Relaxed structures: CoAl

In CoAl, one Co atom in 16 was replaced by As or Sb. All runs used one cell of 32 atoms, in which the atoms and the lattice relaxed.

CoAl (Pm-3m), relaxed in SG4 (VASP):
{"group": "Pm-3m", "cell": {"a": 2.824}, "sites": [["Al", "1b", 0.5, 0.5, 0.5], ["Co", "1a", 0, 0, 0]]}

As substituting for Co in CoAl (Pm-3m), 1 in 16, relaxed in r2SCAN (VASP):
{"group": "Fm-3m", "cell": {"a": 11.384}, "sites": [["Al", "32f", 0.1237, 0.1237, 0.3763], ["Al", "32f", 0.1298, 0.1298, 0.1298], ["As", "4a", 0, 0, 0], ["Co", "4b", 0, 0, 0.5], ["Co", "8c", 0.25, 0.25, 0.25], ["Co", "24d", 0, 0.25, 0.25], ["Co", "24e", 0, 0, 0.2509]]}

As substituting for Co in CoAl (Pm-3m), 1 in 16, relaxed in PBEsol (VASP):
{"group": "Fm-3m", "cell": {"a": 11.391}, "sites": [["Al", "32f", 0.1237, 0.1237, 0.3763], ["Al", "32f", 0.13, 0.13, 0.13], ["As", "4a", 0, 0, 0], ["Co", "4b", 0, 0, 0.5], ["Co", "8c", 0.25, 0.25, 0.25], ["Co", "24d", 0, 0.25, 0.25], ["Co", "24e", 0, 0, 0.2502]]}

As substituting for Co in CoAl (Pm-3m), 1 in 16, relaxed in SG4 (VASP):
{"group": "Fm-3m", "cell": {"a": 11.395}, "sites": [["Al", "32f", 0.1237, 0.1237, 0.3763], ["Al", "32f", 0.1299, 0.1299, 0.1299], ["As", "4a", 0, 0, 0], ["Co", "4b", 0, 0, 0.5], ["Co", "8c", 0.25, 0.25, 0.25], ["Co", "24d", 0, 0.25, 0.25], ["Co", "24e", 0, 0, 0.2502]]}

Sb substituting for Co in CoAl (Pm-3m), 1 in 16, spin-polarized, relaxed in r2SCAN (VASP) (doubtful: the cells may be in different spin or electronic states, so their differences needn't come from the stated change):
{"group": "Fm-3m", "cell": {"a": 11.514}, "sites": [["Al", "32f", 0.1236, 0.1236, 0.3764], ["Al", "32f", 0.1349, 0.1349, 0.1349], ["Co", "4b", 0, 0, 0.5], ["Co", "8c", 0.25, 0.25, 0.25], ["Co", "24d", 0, 0.25, 0.25], ["Co", "24e", 0, 0, 0.2468], ["Sb", "4a", 0, 0, 0]]}

Sb substituting for Co in CoAl (Pm-3m), 1 in 16, spin-polarized, relaxed in PBEsol (VASP):
{"group": "Fm-3m", "cell": {"a": 11.465}, "sites": [["Al", "32f", 0.1232, 0.1232, 0.3768], ["Al", "32f", 0.1337, 0.1337, 0.1337], ["Co", "4b", 0, 0, 0.5], ["Co", "8c", 0.25, 0.25, 0.25], ["Co", "24d", 0, 0.25, 0.25], ["Co", "24e", 0, 0, 0.2478], ["Sb", "4a", 0, 0, 0]]}
